Relaxed structures from a DFT study of Se on N's site in Si3N4 (P31c)

They can include metastable forms and reference structures, such as a clean host or a free molecule. Learned potentials proposed many of the starting structures, and made any amorphous part.

A periodic cell (N47SeSi36, charge +1), relaxed in r2SCAN:
84
Lattice="3.8763 -6.7139 5.6197 -7.7525 0 5.6197 -3.8763 -6.7139 -5.6197" pbc="T T T"
N -3.826 -6.807 -3.981
Si -3.174 -5.253 -3.997
N -2.646 -8.888 -2.576
N -6.309 -6.645 -2.6
N -2.46 -4.689 -2.574
N -1.696 -11.123 -1.351
N -5.055 -9.317 -1.295
N -8.785 -6.458 -1.301
N -0.996 -6.414 -1.252
N -1.155 -2.608 -1.269
Si -3.61 -8.379 -1.206
N -3.883 -6.673 -1.19
Si -5.518 -6.117 -1.144
Si -2.514 -5.608 -1.122
N -5.691 -4.388 -1.135
Si -1.369 -9.82 -0.314
Si -6.179 -9.595 0.003
Si -7.974 -7.269 -0.002
Si -0.181 -7.255 0
Si -2.308 -2.884 0
Si -5.24 -3.231 0.06
N -2.645 -8.761 0.151
N -6.335 -6.747 0.224
N -2.664 -4.571 0.227
N -5.573 -9.015 1.533
N -1.017 -7.072 1.534
N -8.805 -6.988 1.532
N -1.704 -2.304 1.536
Si -10.274 -7.922 1.641
Si -2.58 -7.835 1.634
N -3.883 -6.697 1.636
N -5.004 -4.049 1.566
Si -1.62 -0.573 1.644
Se -0.905 -10.497 1.72
Si -5.51 -7.283 1.652
Si -3.562 -5 1.653
N -3.979 -11.204 2.535
N -7.703 -4.467 2.484
N -0.037 -4.495 2.464
Si 1.533 -3.87 2.746
Si -4.099 -12.909 2.809
Si -5.303 -10.121 2.824
Si -0.232 -6.184 2.808
Si -7.963 -6.146 2.827
Si -6.153 -3.803 2.822
Si -9.036 -3.428 2.82
Si -1.373 -3.443 2.802
N -6.567 -11.285 3.043
N -6.326 -6.693 3.039
N 1.416 -6.698 3.035
N -2.639 -4.597 3.038
N -6.549 -2.123 3.038
Si -2.563 -10.494 3.076
N -2.784 -8.796 3.06
N -5.036 -9.312 4.349
N -1.03 -6.402 4.346
N -5.56 -4.394 4.339
Si -6.417 -12.325 4.408
Si 2.252 -6.136 4.448
Si -3.607 -8.35 4.499
N -3.888 -6.667 4.487
Si -5.514 -6.115 4.461
Si -2.556 -5.574 4.464
Si -7.434 -1.697 4.465
N -7.687 -8.907 5.136
N -0.003 -8.943 5.301
N -3.877 -2.238 5.32
Si -6.156 -9.61 5.612
Si -0.214 -7.252 5.617
Si -5.215 -3.285 5.602
N -6.39 -11.329 5.807
N 1.434 -6.707 5.847
N -6.498 -2.148 5.832
N -2.645 -8.79 5.857
N -6.314 -6.715 5.86
N -2.653 -4.568 5.851
N -5.05 -4.109 7.123
N -5.576 -9.033 7.156
N -1.019 -7.024 7.151
Si -2.56 -7.817 7.281
Si -5.503 -7.293 7.275
N -3.876 -6.705 7.29
Si -3.575 -5.007 7.256
N -3.871 -6.709 10.092

A periodic cell (N47SeSi36, charge -1), relaxed in r2SCAN:
84
Lattice="3.8763 -6.7139 5.6197 -7.7525 0 5.6197 -3.8763 -6.7139 -5.6197" pbc="T T T"
N -3.889 -6.697 -4.008
N -2.421 -4.834 -2.702
N -2.692 -8.849 -2.627
N -6.307 -6.669 -2.607
N -1.728 -11.136 -1.408
N -5.033 -9.351 -1.295
N -1 -6.468 -1.265
N -8.762 -6.429 -1.305
N -1.174 -2.639 -1.3
Si -3.542 -8.448 -1.167
N -3.875 -6.734 -1.166
Si -2.522 -5.644 -1.202
Si -5.511 -6.149 -1.145
N -5.756 -4.428 -1.076
Si -1.294 -10.194 0.012
Si -6.177 -9.601 -0.017
Si -0.227 -7.351 -0.017
Si -7.972 -7.28 -0.012
Si -2.317 -2.901 -0.009
Si -5.268 -3.262 0.094
N -2.609 -8.91 0.208
N -6.329 -6.788 0.215
N -2.686 -4.591 0.171
Si 0.255 -11.66 1.497
N -5.578 -9.031 1.522
N -8.767 -7.048 1.514
N -1.073 -6.999 1.491
N -1.687 -2.31 1.515
Si -2.584 -7.876 1.611
Si -10.325 -7.809 1.628
N -3.888 -6.72 1.621
Si -3.552 -5.031 1.619
N -5.002 -4.079 1.592
Si -1.623 -0.567 1.615
Si -5.517 -7.296 1.653
Se -0.405 -9.673 2.45
N -0.021 -4.487 2.433
N -3.844 -11.169 2.498
N -7.683 -4.478 2.48
Si 1.544 -3.817 2.738
Si -4.075 -12.865 2.801
Si -5.217 -10.127 2.805
Si -8.015 -6.15 2.802
Si -0.236 -6.175 2.773
Si -6.154 -3.81 2.835
Si -9.06 -3.502 2.782
Si -1.35 -3.442 2.785
N -6.474 -11.322 2.996
Si -2.393 -10.421 3.042
N -6.345 -6.691 3.025
N 1.399 -6.73 3.01
N -2.626 -4.607 3.006
N -6.533 -2.12 3.037
N -2.876 -8.757 3.07
N -5.056 -9.316 4.343
N -1.041 -6.418 4.321
Si -6.412 -12.313 4.424
Si 2.236 -6.122 4.423
Si -2.566 -5.581 4.439
N -5.594 -4.394 4.364
Si -7.457 -1.697 4.445
Si -3.643 -8.346 4.515
N -3.916 -6.655 4.492
Si -5.552 -6.125 4.459
N -7.742 -9.021 5.233
N -3.876 -2.247 5.268
N -0.028 -8.957 5.409
Si -6.169 -9.63 5.606
Si -0.233 -7.258 5.616
Si -5.233 -3.255 5.604
N -6.388 -11.32 5.805
N -6.344 -6.773 5.839
N 1.412 -6.743 5.809
N -2.656 -4.573 5.824
N -6.515 -2.101 5.824
N -2.653 -8.783 5.864
N -5.498 -9.05 7.13
N -1.034 -6.977 7.147
N -5.027 -4.075 7.117
Si -3.561 -4.997 7.246
Si -2.562 -7.801 7.285
Si -5.507 -7.313 7.258
N -3.887 -6.695 7.276
N -3.878 -6.707 10.053

A periodic cell (N47SeSi36, charge -3), relaxed in r2SCAN:
84
Lattice="3.8763 -6.7139 5.6197 -7.7525 0 5.6197 -3.8763 -6.7139 -5.6197" pbc="T T T"
N -3.935 -6.69 -4.033
N -2.539 -4.807 -2.677
N -2.698 -8.837 -2.644
N -6.376 -6.82 -2.546
N -1.696 -11.111 -1.386
N -5.023 -9.371 -1.283
N -8.789 -6.425 -1.269
N -1.016 -6.431 -1.277
N -1.191 -2.637 -1.301
Si -3.538 -8.444 -1.176
N -3.887 -6.75 -1.163
Si -5.518 -6.161 -1.166
Si -2.557 -5.634 -1.208
N -5.689 -4.448 -1.074
Si -1.236 -10.099 0.004
Si -6.174 -9.614 -0.009
Si -7.977 -7.283 -0.005
Si -0.234 -7.293 -0.016
Si -2.319 -2.912 0
Si -5.256 -3.287 0.078
N -2.578 -8.866 0.175
N -6.331 -6.801 0.224
N -2.704 -4.595 0.184
N -1.139 -6.849 1.438
N -5.561 -9.062 1.524
N -8.781 -7.054 1.517
N -1.681 -2.329 1.518
Si -2.555 -7.898 1.621
Si -10.37 -7.772 1.609
N -3.89 -6.742 1.633
Si -3.562 -5.051 1.625
N -5.023 -4.098 1.603
Si -1.641 -0.574 1.643
Si -0.116 -11.508 1.676
Si -5.512 -7.325 1.651
N -3.777 -11.233 2.498
Se -0.205 -9.267 2.54
N -7.742 -4.479 2.501
N -0.007 -4.477 2.461
Si -4.089 -12.886 2.826
Si -5.105 -10.174 2.801
Si -8.025 -6.157 2.798
Si -0.236 -6.174 2.76
Si -6.193 -3.826 2.829
Si 1.561 -3.806 2.757
Si -9.164 -3.499 2.764
Si -1.352 -3.449 2.792
Si -2.052 -10.642 2.856
N -6.44 -11.33 3.002
N -2.875 -8.897 2.979
N -6.351 -6.698 3.019
N 1.424 -6.684 2.992
N -2.631 -4.616 3.014
N -6.545 -2.129 3.027
N -5.036 -9.368 4.346
N -1.032 -6.425 4.32
Si -3.595 -8.44 4.441
Si -5.532 -6.149 4.447
Si 2.236 -6.108 4.429
Si -2.57 -5.61 4.436
N -5.593 -4.408 4.359
Si -7.472 -1.697 4.434
Si -6.434 -12.28 4.481
N -3.897 -6.716 4.459
N -7.709 -8.938 5.176
N -3.877 -2.257 5.279
N -0.019 -8.956 5.472
Si -6.174 -9.642 5.611
Si -0.239 -7.262 5.636
Si -5.238 -3.262 5.606
N -2.626 -8.793 5.833
N -6.339 -6.733 5.844
N 1.401 -6.726 5.821
N -2.666 -4.588 5.816
N -6.52 -2.105 5.813
N -6.524 -11.298 5.854
N -5.379 -9.033 7.076
N -5.017 -4.07 7.127
Si -5.49 -7.31 7.243
N -1.054 -6.989 7.157
Si -2.575 -7.82 7.261
N -3.876 -6.686 7.261
Si -3.538 -4.994 7.267
N -3.889 -6.706 10.044

A periodic cell (N47SeSi36, charge -2, atomic moments summing to 0.5 μB), relaxed in r2SCAN:
84
Lattice="3.8763 -6.7139 5.6197 -7.7525 0 5.6197 -3.8763 -6.7139 -5.6197" pbc="T T T"
N -3.914 -6.688 -4.016
N -2.504 -4.797 -2.675
N -2.691 -8.841 -2.631
N -6.352 -6.767 -2.568
N -1.706 -11.119 -1.365
N -5.031 -9.358 -1.287
N -8.781 -6.422 -1.278
N -1.009 -6.439 -1.276
N -1.18 -2.642 -1.301
Si -3.544 -8.444 -1.173
N -3.881 -6.744 -1.164
Si -5.516 -6.159 -1.159
Si -2.545 -5.635 -1.201
N -5.684 -4.442 -1.116
Si -1.272 -10.11 0.031
Si -6.178 -9.611 -0.01
Si -7.976 -7.281 -0.006
Si -0.23 -7.303 -0.019
Si -2.315 -2.909 -0.003
Si -5.257 -3.285 0.065
N -2.599 -8.877 0.193
N -6.332 -6.788 0.222
N -2.691 -4.594 0.183
N -5.57 -9.05 1.525
N -8.776 -7.049 1.518
N -1.113 -6.9 1.458
N -1.681 -2.321 1.517
Si 0.066 -11.564 1.608
Si -2.573 -7.882 1.62
Si -10.35 -7.789 1.62
N -3.891 -6.729 1.627
Si -3.557 -5.04 1.623
N -5.017 -4.093 1.587
Si -1.634 -0.57 1.634
Si -5.513 -7.314 1.651
N -3.815 -11.21 2.496
Se -0.283 -9.386 2.474
N -7.715 -4.487 2.49
N -0.008 -4.476 2.463
Si -4.087 -12.88 2.816
Si -5.154 -10.157 2.805
Si -8.009 -6.164 2.799
Si -0.235 -6.168 2.769
Si -6.172 -3.823 2.828
Si 1.562 -3.81 2.768
Si -9.105 -3.504 2.774
Si -1.351 -3.445 2.792
Si -2.187 -10.546 2.876
N -6.458 -11.329 3.003
N -2.89 -8.85 3.007
N -6.344 -6.701 3.025
N 1.415 -6.699 3
N -2.629 -4.613 3.012
N -6.541 -2.131 3.029
N -1.036 -6.428 4.32
N -5.049 -9.356 4.351
Si 2.234 -6.118 4.431
Si -2.569 -5.602 4.437
N -5.589 -4.404 4.361
Si -7.463 -1.7 4.439
Si -6.433 -12.297 4.459
Si -3.616 -8.413 4.467
N -3.902 -6.7 4.472
Si -5.534 -6.141 4.453
N -7.73 -8.961 5.197
N -3.878 -2.253 5.279
N -0.019 -8.961 5.43
Si -6.182 -9.634 5.609
Si -0.235 -7.266 5.626
Si -5.236 -3.262 5.612
N -6.503 -11.306 5.838
N -2.636 -8.801 5.84
N -6.339 -6.747 5.844
N 1.405 -6.737 5.819
N -2.664 -4.585 5.819
N -6.519 -2.105 5.82
N -5.437 -9.043 7.102
N -5.022 -4.076 7.132
N -1.044 -6.995 7.153
Si -2.567 -7.821 7.266
Si -5.494 -7.31 7.25
N -3.878 -6.697 7.265
Si -3.547 -5 7.26
N -3.887 -6.712 10.049

A periodic cell (N47SeSi36, atomic moments summing to 0.5 μB), relaxed in r2SCAN:
84
Lattice="3.8763 -6.7139 5.6197 -7.7525 0 5.6197 -3.8763 -6.7139 -5.6197" pbc="T T T"
N -3.866 -6.727 -3.999
N -2.699 -8.861 -2.626
N -6.307 -6.646 -2.604
N -2.357 -4.792 -2.621
N -1.73 -11.128 -1.419
N -5.047 -9.333 -1.3
N -0.983 -6.452 -1.25
N -8.776 -6.436 -1.299
N -1.158 -2.627 -1.285
Si -3.576 -8.414 -1.194
N -3.875 -6.697 -1.179
Si -5.516 -6.132 -1.137
Si -2.497 -5.641 -1.141
N -5.772 -4.415 -1.068
Si -1.346 -10.037 -0.117
Si -6.18 -9.598 -0.012
Si -7.972 -7.277 -0.007
Si -0.201 -7.324 -0.007
Si -2.314 -2.889 -0.011
Si -5.261 -3.243 0.08
N -2.634 -8.839 0.172
N -6.33 -6.779 0.22
N -2.67 -4.579 0.199
N -5.581 -9.025 1.527
N -1.046 -7.055 1.516
N -8.773 -7.032 1.526
N -1.7 -2.298 1.52
Si 0.538 -11.82 1.621
Si -10.3 -7.853 1.626
Si -2.593 -7.863 1.616
N -3.887 -6.708 1.626
Si -3.554 -5.015 1.635
N -4.987 -4.05 1.582
Si -1.63 -0.561 1.625
Si -5.515 -7.293 1.654
Se -0.571 -9.981 2.2
N -0.04 -4.493 2.426
N -3.919 -11.191 2.5
N -7.664 -4.476 2.472
Si 1.525 -3.832 2.718
Si -4.092 -12.889 2.805
Si -5.268 -10.128 2.81
Si -0.239 -6.181 2.784
Si -7.985 -6.149 2.815
Si -6.137 -3.801 2.828
Si -9.006 -3.463 2.801
Si -1.364 -3.44 2.788
N -6.526 -11.307 3.018
N -6.333 -6.696 3.034
N 1.397 -6.731 3.02
N -2.634 -4.602 3.021
N -6.54 -2.118 3.035
Si -2.503 -10.473 3.077
N -2.84 -8.779 3.068
N -5.047 -9.326 4.348
N -1.038 -6.405 4.33
Si -6.426 -12.324 4.415
Si 2.233 -6.119 4.422
Si -2.563 -5.576 4.45
N -5.579 -4.393 4.353
Si -3.631 -8.347 4.508
N -3.905 -6.66 4.489
Si -5.535 -6.12 4.461
Si -7.447 -1.692 4.451
N -7.722 -8.98 5.184
N -0.02 -8.95 5.333
N -3.876 -2.241 5.279
Si -6.171 -9.624 5.604
Si -0.226 -7.253 5.609
Si -5.224 -3.262 5.596
N -6.424 -11.33 5.807
N -6.328 -6.756 5.848
N 1.42 -6.715 5.824
N -2.657 -4.57 5.837
N -6.505 -2.11 5.821
N -2.652 -8.78 5.861
N -5.53 -9.054 7.141
N -1.025 -7.004 7.147
N -5.043 -4.084 7.107
Si -3.577 -4.999 7.247
Si -2.563 -7.804 7.281
Si -5.508 -7.311 7.267
N -3.887 -6.699 7.282
N -3.886 -6.708 10.067

A periodic cell (N47SeSi36, charge -5), relaxed in r2SCAN:
84
Lattice="3.8763 -6.7139 5.6197 -7.7525 0 5.6197 -3.8763 -6.7139 -5.6197" pbc="T T T"
N -3.898 -6.811 -4.05
N -2.326 -5.039 -2.735
N -2.694 -8.864 -2.633
N -6.397 -6.833 -2.574
N -1.752 -11.102 -1.26
N -5.025 -9.371 -1.291
N -8.801 -6.504 -1.322
N -1.17 -2.624 -1.269
Si -3.55 -8.414 -1.187
N -3.926 -6.726 -1.191
N -1.017 -6.489 -1.225
Si -5.54 -6.089 -1.232
Si -2.546 -5.686 -1.181
N -5.747 -4.399 -1.136
Si -6.172 -9.601 -0.014
Si -0.239 -7.366 0.017
Si -7.978 -7.292 -0.03
Si -5.291 -3.279 0.029
Si -2.323 -2.904 -0.003
N -2.606 -8.739 0.149
N -6.345 -6.776 0.175
N -2.717 -4.593 0.167
Si -1.308 -10.172 0.307
N -5.586 -9.028 1.518
N -8.775 -7.097 1.493
N -1.113 -6.92 1.49
N -1.684 -2.354 1.525
Si -10.336 -7.851 1.598
Si -2.61 -7.851 1.609
Si -5.572 -7.273 1.639
N -3.937 -6.694 1.628
Si -3.598 -5.016 1.617
N -5.049 -4.073 1.582
Si -1.63 -0.596 1.646
Si 0.008 -11.664 1.663
N -3.862 -11.229 2.51
N -0.001 -4.498 2.482
N -7.774 -4.397 2.509
Si -2.046 -10.621 2.605
Se 0.044 -9.37 2.739
Si -4.102 -12.88 2.808
Si -5.147 -10.157 2.799
Si -0.214 -6.205 2.781
Si -8.209 -6.043 2.789
Si -6.22 -3.81 2.819
Si 1.57 -3.829 2.841
Si -1.342 -3.464 2.792
Si -9.296 -3.435 2.76
N -6.482 -11.302 3.011
N -2.809 -8.828 2.976
N 1.466 -6.658 2.999
N -6.422 -6.637 2.987
N -2.638 -4.613 3.004
N -6.532 -2.104 3.022
N -5.063 -9.281 4.293
N -1.03 -6.413 4.335
N -5.592 -4.402 4.346
Si -3.591 -8.411 4.404
Si -5.579 -6.147 4.413
Si -2.583 -5.604 4.432
Si -7.458 -1.692 4.434
Si -6.385 -12.278 4.471
N -3.922 -6.689 4.452
Si 2.263 -6.088 4.467
N -7.727 -9.019 5.32
N -3.876 -2.274 5.272
N -0.027 -8.945 5.53
Si -6.134 -9.656 5.614
Si -0.241 -7.257 5.649
Si -5.231 -3.288 5.611
N -6.253 -11.329 5.825
N -2.629 -8.76 5.805
N -6.358 -6.723 5.834
N 1.411 -6.748 5.83
N -2.669 -4.577 5.814
N -6.508 -2.148 5.8
N -5.284 -8.982 7.017
N -1.075 -6.968 7.141
Si -2.588 -7.812 7.245
Si -5.479 -7.294 7.219
N -5.028 -4.074 7.157
N -3.869 -6.663 7.253
Si -3.543 -4.982 7.27
N -3.863 -6.694 10.054

A periodic cell (N47SeSi36, charge -4, atomic moments summing to 0.5 μB), relaxed in r2SCAN:
84
Lattice="3.8763 -6.7139 5.6197 -7.7525 0 5.6197 -3.8763 -6.7139 -5.6197" pbc="T T T"
N -3.877 -6.819 -4.042
N -2.32 -5.035 -2.729
N -2.684 -8.87 -2.621
N -6.369 -6.791 -2.586
N -5.035 -9.361 -1.295
N -8.783 -6.451 -1.306
N -1.166 -2.633 -1.269
N -1.745 -11.107 -1.234
Si -3.569 -8.405 -1.201
N -3.925 -6.717 -1.195
N -1.013 -6.481 -1.222
Si -5.541 -6.095 -1.212
Si -2.54 -5.684 -1.17
N -5.702 -4.397 -1.199
Si -6.176 -9.603 -0.014
Si -7.978 -7.287 -0.026
Si -0.24 -7.346 0.024
Si -5.283 -3.284 0.011
Si -2.32 -2.903 -0.001
N -2.636 -8.726 0.149
N -6.347 -6.765 0.184
N -2.713 -4.591 0.169
Si -1.398 -10.088 0.277
N -5.589 -9.028 1.519
N -8.773 -7.093 1.497
N -1.12 -6.915 1.492
N -1.682 -2.352 1.528
Si -10.319 -7.872 1.604
Si -2.622 -7.829 1.615
Si -5.573 -7.275 1.643
N -3.943 -6.688 1.629
Si -3.598 -5.012 1.617
N -5.055 -4.081 1.562
Si -1.619 -0.598 1.641
Si 0.137 -11.71 1.671
N -3.832 -11.209 2.472
N 0.002 -4.5 2.497
N -7.768 -4.406 2.503
Si -2.041 -10.545 2.579
Se 0.044 -9.367 2.714
Si -4.087 -12.858 2.799
Si -5.141 -10.159 2.791
Si -0.218 -6.205 2.787
Si -8.183 -6.057 2.795
Si -6.212 -3.813 2.814
Si -1.346 -3.467 2.795
Si -9.27 -3.438 2.773
Si 1.575 -3.837 2.85
N -6.469 -11.312 3.01
N -2.823 -8.825 2.974
N 1.466 -6.655 2.996
N -6.421 -6.648 2.995
N -2.641 -4.617 3.005
N -6.526 -2.109 3.024
N -5.07 -9.327 4.316
N -1.032 -6.419 4.339
N -5.585 -4.407 4.343
Si -3.603 -8.425 4.418
Si -5.575 -6.15 4.417
Si -2.585 -5.611 4.432
Si -7.453 -1.705 4.434
Si -6.408 -12.292 4.461
N -3.924 -6.703 4.453
Si 2.255 -6.105 4.463
N -7.766 -9.011 5.324
N -3.877 -2.266 5.269
N -0.025 -8.95 5.51
Si -6.177 -9.649 5.625
Si -0.238 -7.262 5.649
Si -5.226 -3.294 5.612
N -6.413 -11.336 5.846
N -2.63 -8.777 5.807
N 1.417 -6.757 5.829
N -6.355 -6.734 5.835
N -2.674 -4.579 5.812
N -6.504 -2.155 5.802
N -5.307 -8.996 7.022
N -1.063 -6.973 7.148
Si -2.576 -7.819 7.247
Si -5.476 -7.298 7.221
N -5.023 -4.078 7.164
N -3.865 -6.674 7.254
Si -3.54 -4.99 7.268
N -3.869 -6.708 10.053

A periodic cell (N47SeSi36, charge +1), relaxed in r2SCAN:
84
Lattice="3.8763 -6.7139 5.6197 -7.7525 0 5.6197 -3.8763 -6.7139 -5.6197" pbc="T T T"
N -3.871 -6.75 -3.974
N -2.652 -8.847 -2.645
N -6.328 -6.66 -2.603
N -2.575 -4.622 -2.592
N -1.538 -11.197 -1.37
N -5.198 -9.232 -1.413
Si -3.73 -8.33 -1.436
N -8.779 -6.363 -1.264
N -1.03 -6.422 -1.264
N -1.164 -2.62 -1.291
N -3.894 -6.662 -1.194
Si -5.533 -6.1 -1.161
Si -2.541 -5.585 -1.156
N -5.569 -4.382 -1.232
Si -0.989 -10.255 -0.033
Si -6.229 -9.566 -0.036
Si -7.98 -7.242 -0.004
Si -0.211 -7.25 0.01
Si -5.231 -3.249 0.026
Si -2.321 -2.884 -0.028
N -6.333 -6.727 0.218
N -2.672 -4.573 0.214
Se -2.979 -9.298 0.341
N -5.619 -9.018 1.53
N -8.795 -6.99 1.518
N -1.022 -6.995 1.54
N -5.031 -4.079 1.541
N -1.698 -2.311 1.489
N -1.093 -10.862 1.612
Si -10.297 -7.847 1.589
Si -5.527 -7.287 1.648
Si -3.579 -4.997 1.634
Si -1.646 -0.575 1.627
Si 0.345 -11.783 1.703
N -3.891 -6.697 1.677
Si -2.534 -7.734 1.852
N -3.859 -11.149 2.544
N -7.737 -4.483 2.496
N 0.008 -4.462 2.542
Si -4.094 -12.839 2.815
Si -5.24 -10.144 2.81
Si -7.978 -6.166 2.816
Si -0.204 -6.151 2.833
Si -6.171 -3.822 2.811
Si 1.602 -3.832 2.802
Si -1.394 -3.451 2.752
Si -9.074 -3.442 2.807
Si -2.271 -10.524 2.862
N -6.502 -11.311 3.012
N -6.34 -6.704 3.04
N 1.414 -6.734 3.019
N -2.631 -4.628 3.006
N -6.531 -2.138 3.037
N -2.59 -8.823 3.157
N -5.021 -9.331 4.346
N -1.031 -6.396 4.348
N -5.557 -4.407 4.334
Si -6.455 -12.313 4.422
Si 2.268 -6.198 4.418
Si -7.434 -1.728 4.448
Si -3.557 -8.41 4.522
N -3.875 -6.712 4.474
Si -5.506 -6.134 4.453
Si -2.563 -5.582 4.453
N -7.716 -8.924 5.306
N -0.011 -8.934 5.306
N -3.916 -2.211 5.296
Si -6.143 -9.571 5.622
Si -0.224 -7.248 5.626
Si -5.235 -3.278 5.604
N -6.706 -11.247 5.79
N -6.325 -6.729 5.846
N 1.423 -6.719 5.822
N -2.667 -4.548 5.815
N -6.521 -2.143 5.826
N -2.638 -8.824 5.896
N -5.534 -9.035 7.147
N -5.033 -4.092 7.13
N -1.022 -6.991 7.163
Si -3.558 -4.997 7.244
Si -2.548 -7.818 7.293
Si -5.492 -7.294 7.258
N -3.869 -6.699 7.276
N -3.858 -6.752 10.076

A periodic cell (N47SeSi36, charge -1), relaxed in r2SCAN:
84
Lattice="3.8763 -6.7139 5.6197 -7.7525 0 5.6197 -3.8763 -6.7139 -5.6197" pbc="T T T"
N -3.871 -6.712 -3.973
N -2.644 -8.811 -2.569
N -6.32 -6.651 -2.613
N -2.585 -4.634 -2.584
N -5.367 -9.104 -1.469
N -1.413 -11.109 -1.331
Si -3.722 -8.47 -1.251
N -8.785 -6.416 -1.263
N -0.99 -6.398 -1.26
N -1.153 -2.63 -1.296
N -3.868 -6.744 -1.157
Si -5.503 -6.142 -1.163
Si -2.536 -5.629 -1.162
N -5.531 -4.406 -1.249
Si -6.278 -9.567 -0.037
Si -7.987 -7.251 0.016
Si -0.223 -7.25 0.05
Si -5.213 -3.269 0.011
Si -2.309 -2.899 -0.034
Si -1.36 -9.932 0.09
Se -3.584 -10.184 0.151
N -6.334 -6.742 0.219
N -2.673 -4.588 0.199
Si -2.395 -7.879 1.548
N -8.782 -7.007 1.546
N -5.014 -4.102 1.537
N -1.689 -2.3 1.468
N -1.084 -10.805 1.605
N -5.734 -9.026 1.571
Si -10.311 -7.831 1.646
Si -5.493 -7.31 1.643
N -0.95 -6.884 1.582
N -3.844 -6.781 1.62
Si -3.559 -5.073 1.617
Si -1.631 -0.561 1.623
Si 0.352 -11.731 1.655
N -7.732 -4.476 2.483
N -3.876 -11.176 2.642
N 0.016 -4.387 2.616
Si -4.097 -12.866 2.839
Si -2.271 -10.523 2.846
Si -5.257 -10.135 2.835
Si -7.956 -6.161 2.82
Si -6.161 -3.829 2.809
Si -9.085 -3.453 2.802
Si -1.425 -3.408 2.771
Si -0.179 -6.083 2.867
Si 1.632 -3.793 2.88
N -6.488 -11.335 3.016
N -2.618 -8.835 3.027
N -6.307 -6.673 3.021
N 1.457 -6.65 3.04
N -2.631 -4.634 2.99
N -6.527 -2.138 3.029
N -5.035 -9.299 4.349
Si -3.537 -8.406 4.431
N -3.866 -6.711 4.448
N -1.026 -6.399 4.361
Si 2.314 -6.096 4.444
Si -2.559 -5.589 4.437
N -5.579 -4.402 4.352
Si -6.432 -12.301 4.456
Si -5.496 -6.138 4.455
Si -7.432 -1.716 4.455
N -7.737 -8.928 5.332
N 0.005 -8.936 5.304
N -3.968 -2.217 5.319
Si -6.172 -9.59 5.629
Si -0.202 -7.241 5.622
Si -5.271 -3.281 5.639
N -6.507 -11.288 5.847
N -2.621 -8.822 5.841
N -6.309 -6.733 5.839
N 1.44 -6.694 5.818
N -2.733 -4.556 5.801
N -6.551 -2.135 5.863
N -5.559 -9.021 7.167
N -1.011 -7.005 7.161
N -5.048 -4.086 7.163
Si -2.548 -7.828 7.265
Si -5.501 -7.28 7.269
N -3.865 -6.708 7.269
Si -3.572 -4.999 7.26
N -3.841 -6.739 10.089

A periodic cell (N47SeSi36, charge -3), relaxed in r2SCAN:
84
Lattice="3.8763 -6.7139 5.6197 -7.7525 0 5.6197 -3.8763 -6.7139 -5.6197" pbc="T T T"
N -3.841 -6.733 -3.986
N -6.331 -6.628 -2.63
N -2.557 -4.598 -2.592
N -2.645 -8.806 -2.473
N -5.312 -8.988 -1.454
N -1.398 -11.122 -1.311
N -8.806 -6.481 -1.264
N -1 -6.384 -1.27
N -5.57 -4.354 -1.254
N -1.125 -2.624 -1.282
N -3.896 -6.611 -1.248
Si -5.504 -6.096 -1.184
Si -2.552 -5.583 -1.164
Si -3.648 -8.402 -0.961
Si -6.092 -9.623 -0.001
Si -7.963 -7.293 0.02
Si -0.213 -7.272 0.013
Si -5.213 -3.245 -0.003
Si -2.289 -2.873 -0.013
Se -3.722 -10.602 0.072
Si -1.414 -9.931 0.151
N -6.342 -6.697 0.213
N -2.649 -4.553 0.212
Si -2.576 -8.016 1.263
N -1.041 -6.96 1.488
N -5.002 -4.048 1.537
N -1.669 -2.292 1.489
N -1.075 -10.873 1.625
N -5.706 -8.985 1.621
Si -5.494 -7.264 1.635
N -8.769 -7.021 1.557
N -3.882 -6.693 1.648
Si -3.542 -5.032 1.635
Si -1.61 -0.56 1.637
Si 0.37 -11.754 1.665
Si -10.296 -7.864 1.714
N -7.716 -4.46 2.483
N 0.006 -4.414 2.58
N -3.904 -11.194 2.741
Si -4.109 -12.878 2.847
Si -2.299 -10.527 2.807
Si -7.962 -6.148 2.818
Si -0.254 -6.131 2.782
Si -6.144 -3.812 2.813
Si -9.063 -3.431 2.805
Si -1.372 -3.352 2.833
Si -5.246 -10.118 2.855
N -2.721 -8.848 2.894
Si 1.604 -3.781 2.937
N -6.485 -11.333 3.026
N 1.415 -6.665 3.022
N -6.319 -6.646 3.028
N -2.614 -4.581 3.016
N -6.524 -2.125 3.017
N -1.067 -6.462 4.306
N -5.034 -9.286 4.37
Si -3.539 -8.393 4.363
N -3.878 -6.704 4.437
Si 2.297 -6.104 4.434
Si -2.568 -5.588 4.43
N -5.564 -4.381 4.358
Si -6.43 -12.312 4.461
Si -5.498 -6.12 4.45
Si -7.401 -1.71 4.473
N -7.717 -8.954 5.331
N 0.017 -8.928 5.299
N -3.868 -2.254 5.369
Si -6.168 -9.599 5.634
Si -0.199 -7.229 5.596
Si -5.201 -3.278 5.666
N -2.616 -8.789 5.795
N 1.467 -6.759 5.799
N -6.313 -6.719 5.834
N -2.781 -4.589 5.81
N -6.475 -11.305 5.858
N -6.498 -2.131 5.876
N -1.015 -6.995 7.141
N -5.54 -9.014 7.167
Si -2.554 -7.816 7.239
N -5.061 -4.082 7.201
Si -5.512 -7.275 7.265
N -3.879 -6.707 7.276
Si -3.589 -4.993 7.28
N -3.846 -6.742 10.079
